Relaxed structures: Cd5Se2Te3

Hydrostatic pressure was applied to Cd5Se2Te3. The atoms and the lattice relaxed at each pressure.

Cd5Se2Te3 (I-4m2), relaxed in r2SCAN+rVV10 (VASP):
{"group": "I-4m2", "cell": {"a": 4.519, "c": 31.529}, "sites": [["Cd", "2a", 0, 0, 0], ["Cd", "4e", 0, 0, 0.1968], ["Cd", "4e", 0, 0, 0.4094], ["Se", "4f", 0, 0.5, 0.5451], ["Te", "2d", 0, 0.5, 0.75], ["Te", "4f", 0, 0.5, 0.1436]]}

Cd5Se2Te3 (I-4m2), relaxed in PBEsol (SIESTA):
{"group": "I-4m2", "cell": {"a": 4.499, "c": 31.53}, "sites": [["Cd", "2b", 0, 0, 0.5], ["Cd", "4e", 0, 0, 0.0909], ["Cd", "4e", 0, 0, 0.3031], ["Se", "4f", 0, 0.5, 0.0453], ["Te", "2c", 0, 0.5, 0.25], ["Te", "4f", 0, 0.5, 0.6439]]}

Cd5Se2Te3 (I-4m2), at 1 GPa, relaxed in PBE (VASP):
{"group": "I-4m2", "cell": {"a": 4.539, "c": 31.798}, "sites": [["Cd", "2a", 0, 0, 0], ["Cd", "4e", 0, 0, 0.1969], ["Cd", "4e", 0, 0, 0.4089], ["Se", "4f", 0, 0.5, 0.5454], ["Te", "2d", 0, 0.5, 0.75], ["Te", "4f", 0, 0.5, 0.144]]}

Cd5Se2Te3 (I-4m2), at 1 GPa, relaxed in PBEsol (SIESTA):
{"group": "I-4m2", "cell": {"a": 4.471, "c": 31.278}, "sites": [["Cd", "2b", 0, 0, 0.5], ["Cd", "4e", 0, 0, 0.0908], ["Cd", "4e", 0, 0, 0.3032], ["Se", "4f", 0, 0.5, 0.0452], ["Te", "2c", 0, 0.5, 0.25], ["Te", "4f", 0, 0.5, 0.6438]]}

Cd5Se2Te3 (I-4m2), at 2 GPa, relaxed in PBE (VASP):
{"group": "I-4m2", "cell": {"a": 4.508, "c": 31.537}, "sites": [["Cd", "2a", 0, 0, 0], ["Cd", "4e", 0, 0, 0.1969], ["Cd", "4e", 0, 0, 0.4089], ["Se", "4f", 0, 0.5, 0.5454], ["Te", "2d", 0, 0.5, 0.75], ["Te", "4f", 0, 0.5, 0.144]]}

Cd5Se2Te3 (I-4m2), at 2 GPa, relaxed in PBEsol (SIESTA):
{"group": "I-4m2", "cell": {"a": 4.445, "c": 31.064}, "sites": [["Cd", "2b", 0, 0, 0.5], ["Cd", "4e", 0, 0, 0.0909], ["Cd", "4e", 0, 0, 0.3031], ["Se", "4f", 0, 0.5, 0.0453], ["Te", "2c", 0, 0.5, 0.25], ["Te", "4f", 0, 0.5, 0.6439]]}

Cd5Se2Te3 (I-4m2), at 3 GPa, relaxed in PBE (VASP):
{"group": "I-4m2", "cell": {"a": 4.481, "c": 31.288}, "sites": [["Cd", "2b", 0, 0, 0.5], ["Cd", "4e", 0, 0, 0.091], ["Cd", "4e", 0, 0, 0.3031], ["Se", "4f", 0, 0.5, 0.0453], ["Te", "2c", 0, 0.5, 0.25], ["Te", "4f", 0, 0.5, 0.6439]]}

Cd5Se2Te3 (I-4m2), at 3 GPa, relaxed in PBEsol (SIESTA):
{"group": "I-4m2", "cell": {"a": 4.424, "c": 30.826}, "sites": [["Cd", "2b", 0, 0, 0.5], ["Cd", "4e", 0, 0, 0.0907], ["Cd", "4e", 0, 0, 0.3032], ["Se", "4f", 0, 0.5, 0.0452], ["Te", "2c", 0, 0.5, 0.25], ["Te", "4f", 0, 0.5, 0.6437]]}

Cd5Se2Te3 (I-4m2), at 4 GPa, relaxed in PBE (VASP):
{"group": "I-4m2", "cell": {"a": 4.458, "c": 31.05}, "sites": [["Cd", "2b", 0, 0, 0.5], ["Cd", "4e", 0, 0, 0.0909], ["Cd", "4e", 0, 0, 0.3031], ["Se", "4f", 0, 0.5, 0.0453], ["Te", "2c", 0, 0.5, 0.25], ["Te", "4f", 0, 0.5, 0.6439]]}

Cd5Se2Te3 (I-4m2), at 4 GPa, relaxed in r2SCAN+rVV10 (VASP):
{"group": "I-4m2", "cell": {"a": 4.427, "c": 30.538}, "sites": [["Cd", "2b", 0, 0, 0.5], ["Cd", "4e", 0, 0, 0.0903], ["Cd", "4e", 0, 0, 0.3034], ["Se", "4f", 0, 0.5, 0.0449], ["Te", "2c", 0, 0.5, 0.25], ["Te", "4f", 0, 0.5, 0.6434]]}

Cd5Se2Te3 (I-4m2), at 4 GPa, relaxed in PBEsol (SIESTA):
{"group": "I-4m2", "cell": {"a": 4.405, "c": 30.608}, "sites": [["Cd", "2b", 0, 0, 0.5], ["Cd", "4e", 0, 0, 0.0906], ["Cd", "4e", 0, 0, 0.3032], ["Se", "4f", 0, 0.5, 0.0452], ["Te", "2c", 0, 0.5, 0.25], ["Te", "4f", 0, 0.5, 0.6437]]}
